Relaxed structures: Ca3Ni4Si4

One point defect at a time was put into Ca3Ni4Si4: Ca vacancy; Si-on-Ni antisite. The perfect cell has 33 atoms. Its lattice was held, and the atoms relaxed.

Ca3Ni4Si4 (I-43m), relaxed in r2SCAN:
{"group": "I-43m", "cell": {"a": 7.151}, "sites": [["Ca", "6b", 0, 0, 0.5], ["Ni", "8c", 0.1335, 0.1335, 0.8665], ["Si", "8c", 0.1866, 0.1866, 0.1866]]}

Ca3Ni4Si4 (I-43m), relaxed in PBEsol:
{"group": "I-43m", "cell": {"a": 7.111}, "sites": [["Ca", "6b", 0, 0, 0.5], ["Ni", "8c", 0.1327, 0.1327, 0.8673], ["Si", "8c", 0.1873, 0.1873, 0.1873]]}

Ca3Ni4Si4 (I-43m), relaxed in r2SCAN+rVV10:
{"group": "I-43m", "cell": {"a": 7.13}, "sites": [["Ca", "6b", 0, 0, 0.5], ["Ni", "8c", 0.1332, 0.1332, 0.1332], ["Si", "8c", 0.187, 0.187, 0.813]]}

A neutral Ca vacancy in Ca3Ni4Si4 (I-43m), 33-atom cell, relaxed in r2SCAN:
{"group": "I-42m", "cell": {"a": 7.151, "c": 21.452}, "sites": [["Ca", "4c", 0, 0.5, 0], ["Ca", "4e", 0, 0, 0.1676], ["Ca", "8h", 0, 0.5, 0.1645], ["Ni", "8i", 0.131, 0.131, 0.29], ["Ni", "8i", 0.131, 0.131, 0.9548], ["Ni", "8i", 0.1331, 0.1331, 0.6215], ["Si", "8i", 0.1779, 0.1779, 0.4027], ["Si", "8i", 0.1863, 0.1863, 0.0621], ["Si", "8i", 0.1883, 0.1883, 0.7288]]}

A neutral Ca vacancy in Ca3Ni4Si4 (I-43m), 33-atom cell, relaxed in PBEsol:
{"group": "I-42m", "cell": {"a": 7.111, "c": 21.333}, "sites": [["Ca", "4c", 0, 0.5, 0], ["Ca", "4e", 0, 0, 0.1676], ["Ca", "8h", 0, 0.5, 0.1644], ["Ni", "8i", 0.1306, 0.1306, 0.9551], ["Ni", "8i", 0.1309, 0.1309, 0.2906], ["Ni", "8i", 0.1329, 0.1329, 0.6219], ["Si", "8i", 0.1782, 0.1782, 0.4031], ["Si", "8i", 0.1872, 0.1872, 0.0622], ["Si", "8i", 0.1888, 0.1888, 0.7291]]}

A neutral Ca vacancy in Ca3Ni4Si4 (I-43m), 33-atom cell, relaxed in r2SCAN+rVV10:
{"group": "I-42m", "cell": {"a": 7.13, "c": 21.391}, "sites": [["Ca", "4c", 0, 0.5, 0], ["Ca", "4e", 0, 0, 0.1676], ["Ca", "8h", 0, 0.5, 0.1644], ["Ni", "8i", 0.1307, 0.1307, 0.955], ["Ni", "8i", 0.1308, 0.1308, 0.2902], ["Ni", "8i", 0.1329, 0.1329, 0.6216], ["Si", "8i", 0.1779, 0.1779, 0.4031], ["Si", "8i", 0.1868, 0.1868, 0.0622], ["Si", "8i", 0.1886, 0.1886, 0.729]]}

A neutral Si-on-Ni antisite in Ca3Ni4Si4 (I-43m), 33-atom cell, relaxed in r2SCAN:
33
Lattice="0 7.1506 0 7.1506 0 0 3.5753 3.5753 -10.7259" pbc="T T T"
Ca 7.139 7.162 -10.719
Si 9.88 4.421 -9.924
Ni 4.51 9.792 -9.748
Si 5.031 4.913 -9.388
Si 9.388 9.27 -9.388
Si 5.807 8.495 -8.47
Si 8.471 5.83 -8.436
Ni 6.191 6.228 -8.08
Ni 8.074 8.11 -8.08
Ca 3.494 3.657 -7.155
Ca 7.081 3.58 -7.111
Ca 3.571 7.22 -7.111
Ni 8.129 6.172 -6.183
Ni 6.188 8.113 -6.173
Si 5.809 5.845 -5.794
Si 8.456 8.492 -5.794
Si 4.886 2.265 -4.944
Si 2.238 4.913 -4.854
Ni 2.614 2.617 -4.527
Ni 4.534 4.536 -4.527
Ca 7.139 3.534 -3.588
Ca 7.233 7.068 -3.579
Ca 3.616 7.162 -3.588
Ni 4.486 2.664 -2.636
Ni 2.611 4.539 -2.593
Si 2.235 2.24 -2.246
Si 4.911 4.916 -2.246
Si 5.813 1.338 -1.502
Si 1.333 5.818 -1.3
Ni 0.941 0.957 -0.939
Ni 6.194 6.209 -0.939
Ca 0.02 3.559 -0.026
Ca 3.592 7.13 -0.026

A neutral Si-on-Ni antisite in Ca3Ni4Si4 (I-43m), 33-atom cell, relaxed in PBEsol:
33
Lattice="0 7.111 0 7.111 0 0 3.5555 3.5555 -10.6665" pbc="T T T"
Ca 7.096 7.126 -10.66
Si 9.823 4.4 -9.867
Ni 4.479 9.743 -9.694
Si 5.015 4.891 -9.331
Si 9.331 9.207 -9.331
Si 8.431 5.791 -8.402
Si 5.768 8.454 -8.425
Ni 6.164 6.2 -8.026
Ni 8.022 8.058 -8.026
Ca 3.473 3.638 -7.117
Ca 7.044 3.56 -7.071
Ca 3.551 7.178 -7.071
Ni 8.077 6.145 -6.157
Ni 6.16 8.062 -6.14
Si 5.773 5.807 -5.756
Si 8.415 8.449 -5.756
Si 4.863 2.248 -4.921
Si 2.219 4.892 -4.834
Ni 2.605 2.609 -4.497
Ni 4.502 4.506 -4.497
Ca 7.099 3.513 -3.569
Ca 7.201 7.021 -3.56
Ca 3.598 7.123 -3.569
Ni 4.455 2.656 -2.627
Ni 2.6 4.511 -2.585
Si 2.217 2.222 -2.228
Si 4.889 4.894 -2.228
Si 5.779 1.332 -1.51
Si 1.33 5.781 -1.293
Ni 0.93 0.95 -0.928
Ni 6.161 6.181 -0.928
Ca 0.017 3.536 -0.028
Ca 3.575 7.094 -0.028

A neutral Si-on-Ni antisite in Ca3Ni4Si4 (I-43m), 33-atom cell, relaxed in r2SCAN+rVV10:
33
Lattice="0 7.1302 0 7.1302 0 0 3.5651 3.5651 -10.6953" pbc="T T T"
Ca 7.118 7.143 -10.689
Si 9.852 4.409 -9.895
Ni 4.495 9.766 -9.72
Si 5.019 4.902 -9.359
Si 9.359 9.241 -9.359
Si 8.451 5.81 -8.418
Si 5.788 8.472 -8.447
Ni 6.177 6.211 -8.055
Ni 8.049 8.083 -8.055
Ca 3.486 3.645 -7.134
Ca 7.064 3.569 -7.091
Ca 3.561 7.197 -7.091
Ni 8.104 6.157 -6.169
Ni 6.173 8.088 -6.156
Si 5.791 5.825 -5.775
Si 8.435 8.469 -5.775
Si 4.875 2.255 -4.932
Si 2.229 4.901 -4.844
Ni 2.609 2.612 -4.512
Ni 4.518 4.521 -4.512
Ca 7.119 3.525 -3.578
Ca 7.213 7.048 -3.569
Ca 3.605 7.142 -3.578
Ni 4.471 2.659 -2.631
Ni 2.605 4.525 -2.588
Si 2.226 2.231 -2.237
Si 4.899 4.905 -2.237
Si 5.794 1.336 -1.501
Si 1.33 5.8 -1.298
Ni 0.936 0.954 -0.934
Ni 6.176 6.194 -0.934
Ca 0.019 3.549 -0.026
Ca 3.581 7.112 -0.026
